Tetragonal MgAg5P from first principles

This crystal was derived from MgPd5P (P4/mmm) by replacing Pd by Ag.

How was it computed?
PBEsol: plane-wave DFT (VASP), gave the structure
PET-OMat-S: machine-learned potential, relaxed for itself
LAK: meta-GGA DFT (VASP), relaxed for itself

Computing times, on virtual CPUs of a shared server
Method | k-points | Work | Runs | Total CPU time
PBEsol (VASP) | 10×10×6 | 5 cells of 7 atoms, relaxed | 31 | 33 min
LAK (VASP) | 10×10×6 | 2 cells of 7 atoms, relaxed | 9 | 68 min
PET-OMat-S | n/a | 5 cells of 7 atoms, relaxed, some with phonons and elastic constants | 90 | 0.5 min
This crystal was computed as one of a series. A total includes any relaxation, mostly from another method's geometry, and further runs for band edges, spin states, other properties or references, whose cells and meshes can differ.

The formation energy's elemental references include orthorhombic P. The density of states is a broadened average over interpolated bands, and can be 20% or more from the value at the Fermi level itself.

What does the calculation predict?
Property | Method and value
Formation energy (eV/atom) | PBEsol gives −0.017, PET-OMat-S gives −0.015
Volume per atom (Å³) | PBEsol gives 17.36, PET-OMat-S gives 18.48, LAK gives 19.62
Bulk modulus (GPa) | PET-OMat-S gives 76
Density of states at E_F (states/eV per atom) | PBEsol gives 0.32, LAK gives 0.29

It has no band gap in PBEsol, and the states at the Fermi level are mainly Ag d and Ag p.

What is known of its stability?
At 0 K, PET-OMat-S finds no imaginary vibration in a supercell of 56 atoms.

Where are the atoms?
data_MgAg5P
_symmetry_space_group_name_H-M 'P4/mmm'
_symmetry_Int_Tables_number 123
_cell_length_a 4.217
_cell_length_b 4.217
_cell_length_c 6.835
_cell_angle_alpha 90
_cell_angle_beta 90
_cell_angle_gamma 90
loop_
_atom_site_label
_atom_site_fract_x
_atom_site_fract_y
_atom_site_fract_z
Mg1 0.5 0.5 0
P1 0 0 0.5
Ag1 0 0.5 0.2855
Ag2 0 0 0